Relaxed structures: In5Ga2P3As4

One point defect at a time was put into In5Ga2P3As4: As vacancy (site 2 of 4); In vacancy (site 2 of 5); In vacancy (site 3 of 5). The perfect cell has 42 atoms. Its lattice was held, and the atoms relaxed.

In5Ga2P3As4 (Cm), relaxed in r2SCAN:
{"group": "Cm", "cell": {"a": 7.218, "b": 4.167, "c": 24.028, "beta": 95.75}, "sites": [["As", "2a", 0.0699, 0.5, 0.7097], ["As", "2a", 0.1388, 0, 0.4165], ["As", "2a", 0.2182, 0.5, 0.1544], ["As", "2a", 0.2867, 0, 0.8603], ["Ga", "2a", 0.1048, 0, 0.3142], ["Ga", "2a", 0.3955, 0, 0.1864], ["In", "2a", 0.0332, 0.5, 0.5996], ["In", "2a", 0.1813, 0.5, 0.0438], ["In", "2a", 0.2501, 0, 0.7504], ["In", "2a", 0.319, 0.5, 0.4569], ["In", "2a", 0.467, 0.5, 0.901], ["P", "2a", 0.0026, 0, 0.0077], ["P", "2a", 0.3545, 0.5, 0.5636], ["P", "2a", 0.4285, 0, 0.2855]]}

In5Ga2P3As4 (Cm), relaxed in PBEsol:
{"group": "Cm", "cell": {"a": 7.193, "b": 4.153, "c": 23.938, "beta": 95.75}, "sites": [["As", "2a", 0.2133, 0.5, 0.1397], ["As", "2a", 0.2818, 0, 0.8454], ["As", "2a", 0.3613, 0.5, 0.5838], ["As", "2a", 0.4302, 0, 0.2906], ["Ga", "2a", 0.1045, 0.5, 0.8135], ["Ga", "2a", 0.3955, 0.5, 0.6866], ["In", "2a", 0.0328, 0, 0.0983], ["In", "2a", 0.1811, 0, 0.5432], ["In", "2a", 0.2498, 0.5, 0.2495], ["In", "2a", 0.3186, 0, 0.9558], ["In", "2a", 0.467, 0, 0.4009], ["P", "2a", 0.0715, 0.5, 0.7144], ["P", "2a", 0.1456, 0, 0.4365], ["P", "2a", 0.4973, 0.5, 0.992]]}

A neutral As vacancy (site 2 of 4) in In5Ga2P3As4 (Cm), 42-atom cell, spin-polarized, relaxed in r2SCAN:
41
Lattice="0 7.2179 0 6.2509 -3.609 0 -2.0836 -1.203 -23.9076" pbc="T T T"
In 2.088 -1.2 -21.543
In -0.005 2.409 -21.535
In 4.167 2.4 -21.535
As 0.001 -0.001 -20.567
As 2.083 3.61 -20.567
As 4.165 -0.001 -20.544
In -0.001 0 -17.921
In 4.163 -0.002 -17.886
In 2.083 3.608 -17.921
As 4.166 -2.42 -16.931
As 2.071 1.209 -16.931
As 0.008 4.816 -16.937
In 4.165 -2.409 -14.273
In 2.08 1.202 -14.273
In -0.004 4.81 -14.283
P 2.095 -1.196 -13.408
P -0.021 2.416 -13.404
P 4.166 2.383 -13.404
In 2.413 -1.013 -10.827
In 4.186 1.991 -10.825
In -0.35 2.63 -10.825
As -0.006 0.016 -10.082
As 2.095 3.596 -10.082
Ga 0.002 0.003 -7.648
Ga 2.087 3.609 -7.648
Ga 4.17 0.001 -7.237
P 4.169 -2.408 -6.906
P 2.083 1.206 -6.906
P 0.006 4.816 -6.908
Ga 4.169 -2.402 -4.511
Ga 2.088 1.203 -4.511
Ga 0.001 4.812 -4.512
As 2.084 -1.203 -3.735
As 0.004 2.406 -3.736
As 4.169 2.41 -3.736
In 2.081 -1.204 -1.067
In 0.004 2.404 -1.067
In 4.168 2.41 -1.067
P 0.001 -0.001 -0.199
P 4.168 0.001 -0.21
P 2.083 3.61 -0.199

A neutral As vacancy (site 2 of 4) in In5Ga2P3As4 (Cm), 42-atom cell, spin-polarized, relaxed in PBEsol:
41
Lattice="0 7.1926 0 6.229 -3.5963 0 -2.0763 -1.1988 -23.818" pbc="T T T"
In 2.082 -1.195 -21.469
In -0.007 2.401 -21.458
In 4.152 2.39 -21.458
As 0.001 -0.001 -20.488
As 4.15 -0.001 -20.457
As 2.076 3.598 -20.488
In 0 0 -17.851
In 2.077 3.597 -17.851
In 4.149 -0.002 -17.807
As 4.153 -2.414 -16.853
As 2.062 1.207 -16.853
As 0.011 4.801 -16.859
In 4.152 -2.4 -14.202
In 2.074 1.199 -14.202
In -0.002 4.794 -14.211
P 2.091 -1.19 -13.337
P -0.021 2.41 -13.333
P 4.153 2.374 -13.333
In 2.423 -0.998 -10.766
In 4.17 1.97 -10.763
In -0.362 2.627 -10.763
As -0.005 0.015 -10.055
As 2.087 3.585 -10.055
Ga 0.001 0.003 -7.621
Ga 2.079 3.596 -7.621
Ga 4.154 0.001 -7.286
P 4.154 -2.402 -6.897
P 2.073 1.202 -6.897
P 0.007 4.799 -6.899
Ga 4.153 -2.386 -4.507
Ga 2.086 1.194 -4.507
Ga -0.008 4.791 -4.507
As 2.072 -1.201 -3.729
As 0.006 2.395 -3.729
As 4.153 2.404 -3.729
In 2.072 -1.201 -1.069
In 0.004 2.394 -1.069
In 4.152 2.402 -1.069
P 0 -0.002 -0.2
P 4.153 0 -0.214
P 2.075 3.597 -0.2

A neutral In vacancy (site 2 of 5) in In5Ga2P3As4 (Cm), 42-atom cell, spin-polarized, relaxed in r2SCAN:
41
Lattice="0 7.2179 0 6.2509 -3.609 0 -2.0836 -1.203 -23.9076" pbc="T T T"
In 2.083 -1.201 -21.551
In 0.002 2.405 -21.551
In 4.165 2.405 -21.551
As -0.001 -0.001 -20.54
As 4.168 -0.002 -20.54
As 2.083 3.61 -20.54
In -0.003 -0.002 -17.893
In 4.168 0.004 -17.894
In 2.088 3.608 -17.894
As 4.168 -2.406 -16.893
As 2.085 1.204 -16.893
As 0 4.812 -16.893
In 4.169 -2.44 -14.2
In 2.116 1.222 -14.198
In -0.029 4.83 -14.2
P 2.085 -1.203 -13.401
P 0.001 2.407 -13.401
P 4.17 2.407 -13.314
In 2.084 -1.202 -10.801
In 0.001 2.406 -10.801
As -0.314 -0.182 -10.073
As 4.168 0.362 -10.071
As 2.397 3.429 -10.071
Ga -0.028 -0.016 -7.625
Ga 4.167 0.031 -7.624
Ga 2.11 3.593 -7.624
P 4.167 -2.389 -6.888
P 2.068 1.194 -6.888
P 0.014 4.803 -6.888
Ga 4.167 -2.395 -4.523
Ga 2.072 1.196 -4.524
Ga 0.01 4.806 -4.523
As 4.166 2.405 -3.754
As 2.083 -1.204 -3.727
As -0.001 2.405 -3.727
In 2.083 -1.203 -1.083
In -0.001 2.406 -1.083
In 4.167 2.406 -1.101
P -0.003 -0.002 -0.197
P 4.167 0.003 -0.198
P 2.086 3.607 -0.198

A neutral In vacancy (site 2 of 5) in In5Ga2P3As4 (Cm), 42-atom cell, spin-polarized, relaxed in PBEsol:
41
Lattice="0 7.1926 0 6.229 -3.5963 0 -2.0763 -1.1988 -23.818" pbc="T T T"
In 2.076 -1.196 -21.472
In 0.002 2.396 -21.472
In 4.15 2.396 -21.466
As 0 0 -20.454
As 4.154 -0.004 -20.454
As 2.074 3.599 -20.454
In 0.001 0.001 -17.807
In 4.154 0.001 -17.808
In 2.078 3.597 -17.808
As 4.153 -2.403 -16.797
As 2.083 1.203 -16.797
As -0.004 4.798 -16.797
In 4.155 -2.477 -14.102
In 2.148 1.24 -14.101
In -0.068 4.836 -14.102
P 2.078 -1.198 -13.352
P 0.001 2.399 -13.352
P 4.155 2.399 -13.083
In 2.077 -1.196 -10.758
In 0.003 2.397 -10.758
As -0.383 -0.221 -10.081
As 4.155 0.44 -10.078
As 2.458 3.378 -10.078
Ga -0.031 -0.018 -7.63
Ga 4.152 0.034 -7.63
Ga 2.106 3.578 -7.63
P 4.152 -2.376 -6.896
P 2.056 1.187 -6.896
P 0.018 4.784 -6.896
Ga 4.151 -2.385 -4.529
Ga 2.062 1.191 -4.529
Ga 0.01 4.787 -4.529
As 4.151 2.397 -3.762
As 2.074 -1.2 -3.728
As -0.002 2.396 -3.728
In 2.075 -1.199 -1.085
In -0.001 2.396 -1.085
In 4.153 2.398 -1.108
P -0.004 -0.002 -0.201
P 4.152 0.004 -0.205
P 2.079 3.594 -0.205

A neutral In vacancy (site 3 of 5) in In5Ga2P3As4 (Cm), 42-atom cell, spin-polarized, relaxed in r2SCAN:
41
Lattice="0 7.2179 0 6.2509 -3.609 0 -2.0836 -1.203 -23.9076" pbc="T T T"
In 2.079 -1.203 -21.502
In -0.005 2.403 -21.503
In 4.165 2.402 -21.502
As -0.01 0.001 -20.507
As 4.163 -0.009 -20.507
As 2.085 3.61 -20.513
In 4.162 -0.134 -17.84
In -0.118 0.062 -17.84
In 2.19 3.67 -17.848
As 2.078 1.201 -16.963
As -0.004 4.808 -16.963
As 4.157 -2.412 -16.564
In 2.083 1.211 -14.282
In 0.007 4.807 -14.282
P 2.218 -1.272 -13.573
P -0.138 2.326 -13.571
P 4.175 2.557 -13.573
In 2.092 -1.201 -11.059
In 0.006 2.409 -11.06
In 4.174 2.412 -11.059
As 0.003 0.006 -10.012
As 4.174 -0.001 -10.012
As 2.094 3.615 -10.011
Ga 0.007 -0.001 -7.562
Ga 4.17 0.007 -7.562
Ga 2.081 3.608 -7.561
P 4.17 -2.404 -6.859
P 2.086 1.205 -6.852
P 0.002 4.813 -6.852
Ga 4.168 -2.405 -4.482
Ga 2.084 1.204 -4.477
Ga 0 4.812 -4.477
As 2.085 -1.203 -3.701
As 0 2.406 -3.696
As 4.168 2.407 -3.701
In 2.083 -1.204 -1.04
In -0.002 2.405 -1.032
In 4.166 2.406 -1.04
P -0.001 -0.004 -0.166
P 4.163 0.002 -0.166
P 2.085 3.61 -0.166

A neutral In vacancy (site 3 of 5) in In5Ga2P3As4 (Cm), 42-atom cell, spin-polarized, relaxed in PBEsol:
41
Lattice="0 7.1926 0 6.229 -3.5963 0 -2.0763 -1.1988 -23.818" pbc="T T T"
In 2.071 -1.198 -21.405
In 0 2.397 -21.405
In 4.151 2.392 -21.405
As -0.013 0.004 -20.397
As 4.15 -0.014 -20.397
As 2.083 3.6 -20.4
In 4.151 -0.172 -17.731
In -0.15 0.084 -17.731
In 2.223 3.681 -17.735
As 2.074 1.198 -16.893
As -0.001 4.793 -16.893
As 4.149 -2.4 -16.331
In 2.078 1.203 -14.218
In 0.005 4.794 -14.218
P 2.264 -1.302 -13.579
P -0.186 2.29 -13.577
P 4.157 2.611 -13.579
In 2.084 -1.2 -11.074
In -0.002 2.397 -11.073
In 4.155 2.405 -11.074
As 0.003 0.002 -10.005
As 4.155 0.001 -10.005
As 2.08 3.598 -10.005
Ga 0.008 -0.003 -7.551
Ga 4.154 0.008 -7.551
Ga 2.072 3.594 -7.551
P 4.155 -2.396 -6.854
P 2.077 1.2 -6.842
P 0.001 4.795 -6.842
Ga 4.154 -2.397 -4.474
Ga 2.075 1.199 -4.466
Ga 0 4.794 -4.466
As 2.077 -1.2 -3.687
As -0.002 2.397 -3.679
As 4.152 2.398 -3.687
In 2.076 -1.2 -1.03
In -0.002 2.396 -1.017
In 4.152 2.398 -1.03
P -0.001 -0.006 -0.151
P 4.147 0.003 -0.151
P 2.079 3.598 -0.152
